Relaxed structures: Na2SO4

Films of Na2SO4 with (010) faces were cut to different thicknesses. Each has the bulk's composition, and bare surfaces. The in-plane lattice was held at the bulk's, and all atoms relaxed.

The (010) surface of Na2SO4 (Fddd), 4.9 Å film, relaxed in PBEsol (VASP):
14
Lattice="5.8714 0 0 -2.9357 6.1561 0 0 0 17.2058" pbc="T T F"
O 0.557 2.249 6.532
O 2.378 3.908 6.532
Na 0 0 6.909
S 1.468 3.078 7.355
Na -1.468 3.078 7.9
O 2.304 2.195 8.245
O 0.632 3.961 8.245
O 5.036 0.883 8.961
O -2.1 5.273 8.961
Na 2.936 0 9.306
S 0 0 9.851
Na 1.468 3.078 10.296
O 0.91 0.829 10.674
O 2.025 5.327 10.674

The (010) surface of Na2SO4 (Fddd), 7.3 Å film, relaxed in PBEsol (VASP):
21
Lattice="5.8714 0 0 -2.9357 6.1561 0 0 0 19.6531" pbc="T T F"
O 0.763 2.082 6.507
O 2.173 4.074 6.507
Na 0 0 6.766
S 1.468 3.078 7.335
Na 2.936 0 8.244
O 2.432 2.341 8.235
O 0.504 3.815 8.235
O 5.003 0.831 8.947
O -2.068 5.325 8.947
Na -1.468 3.078 9.186
S 0 0 9.827
Na 1.468 3.078 10.467
O 0.868 0.831 10.706
O 2.068 5.325 10.706
Na 2.936 0 11.41
O 3.44 2.341 11.418
O -0.504 3.815 11.418
S -1.468 3.078 12.318
Na 0 0 12.887
O -0.763 2.082 13.146
O 3.699 4.074 13.146

The (010) surface of Na2SO4 (Fddd), 9.8 Å film, relaxed in PBEsol (VASP):
28
Lattice="5.8714 0 0 -2.9357 6.1561 0 0 0 22.1004" pbc="T T F"
O 0.694 2.129 6.455
O 2.242 4.027 6.455
Na 0 0 6.782
S 1.468 3.078 7.269
O 2.388 2.29 8.18
O 0.548 3.866 8.18
Na 2.936 0 8.55
Na -1.468 3.078 8.922
O 5.042 0.864 8.967
O -2.106 5.292 8.967
S 0 0 9.858
Na 1.468 3.078 10.257
O 0.9 0.813 10.718
O 2.035 5.343 10.718
O 3.503 2.265 11.382
O -0.568 3.892 11.382
Na 2.936 0 11.843
S -1.468 3.078 12.243
O -0.638 2.214 13.133
O 3.574 3.942 13.133
Na 0 0 13.179
Na 1.468 3.078 13.551
O 2.016 0.788 13.92
O 0.92 5.368 13.92
S 2.936 0 14.831
Na -1.468 3.078 15.318
O 3.71 0.949 15.646
O -0.774 5.208 15.646

The (010) surface of Na2SO4 (Fddd), 12.2 Å film, relaxed in PBEsol (VASP):
35
Lattice="5.8714 0 0 -2.9357 6.1561 0 0 0 24.5476" pbc="T T F"
O 0.728 2.108 6.487
O 2.208 4.048 6.487
Na 0 0 6.737
S 1.468 3.078 7.31
O 2.408 2.316 8.218
O 0.528 3.84 8.218
Na 2.936 0 8.431
O 5.028 0.852 8.915
O -2.092 5.304 8.915
Na -1.468 3.078 9.035
S 0 0 9.796
Na 1.468 3.078 10.376
O 0.886 0.819 10.671
O 2.05 5.337 10.671
O 3.544 2.231 11.397
O -0.609 3.925 11.397
Na 2.936 0 11.728
S -1.468 3.078 12.274
Na 0 0 12.82
O -0.609 2.231 13.151
O 3.544 3.925 13.151
O 2.05 0.819 13.877
O 0.886 5.337 13.877
Na 1.468 3.078 14.171
S 2.936 0 14.752
Na -1.468 3.078 15.513
O 3.779 0.852 15.632
O -0.843 5.304 15.632
Na 0 0 16.116
O 0.528 2.316 16.33
O 2.408 3.84 16.33
S 1.468 3.078 17.238
Na 2.936 0 17.81
O 2.208 2.108 18.061
O 0.728 4.048 18.061
